Monoclinic Ni3AgCu2Al8 from first principles

Ni3AgCu2Al8 was modelled from Ag2CuAl4 (R3m; itself made from Al by substitution) by replacing 75% of the Ag by Ni in an ordered pattern.

Method
PBEsol: plane-wave DFT (our DFT code), gave the structure
HSE06: hybrid DFT (our DFT code), relaxed for itself

Computing times, on virtual CPUs of a shared AMD EPYC server
Method | k-points | One run
PBEsol (our DFT code) | 12×7×2 | 86 s on 1 CPU
r2SCAN (VASP) | 12×7×2 | not given
mBEEF (VASP) | 12×7×2 | not given
HSE06 (our DFT code) | 11×7×2 | 88 s on 6 CPUs
One run is the wall time to compute the 14-atom cell from scratch, at fixed geometry with those k-points, plus any analysis of its bands, orbitals and charges, which differs between methods.

The properties listed below are for a state with no moment on Ni. HSE06 tends to make a metal's bands too wide and its moments too large, so a GGA is often nearer to measurement. The density of states is a broadened average over interpolated bands, and can be 20% or more from the value at the Fermi level itself.

Structure
The crystal is monoclinic (Pm). Its primitive cell in POSCAR format:
Ni3AgCu2Al8
1.0
2.7981 0 0
0 4.7849 -0.0108
0 -1.6266 14.242
Al Cu Ni Ag
8 2 3 1
Direct
0 0.7126 0.1324
0.5 0.2101 0.1297
0.5 0.9483 0.297
0 0.4289 0.2901
0 0.8676 0.5885
0.5 0.3464 0.5795
0 0.2798 0.8491
0.5 0.7772 0.8463
0 0.9935 0.9909
0.5 0.4989 0.9916
0 0.1512 0.4356
0.5 0.0722 0.7173
0 0.5615 0.7141
0.5 0.6517 0.4378

Stability
Its PBEsol energy of mixing from Ag2CuAl4 and Ni2CuAl4 in the R3m structure is +17 meV/atom.

Properties
Method | Formation energy (eV/atom) | Volume per atom (Å³) | Density of states within 0.4 eV of E_F (states/eV per atom)
PBEsol | −0.212 | 13.62 | 0.39
HSE06 | −0.223 | 13.85 | 0.29

It has no band gap in PBEsol. It has none in HSE06 either. The force field EAM disagrees on the volume per atom, giving 14.93 Å³. The machine-learned potential SevenNet-0 has no result, as its cell changes shape by over a third as it relaxes.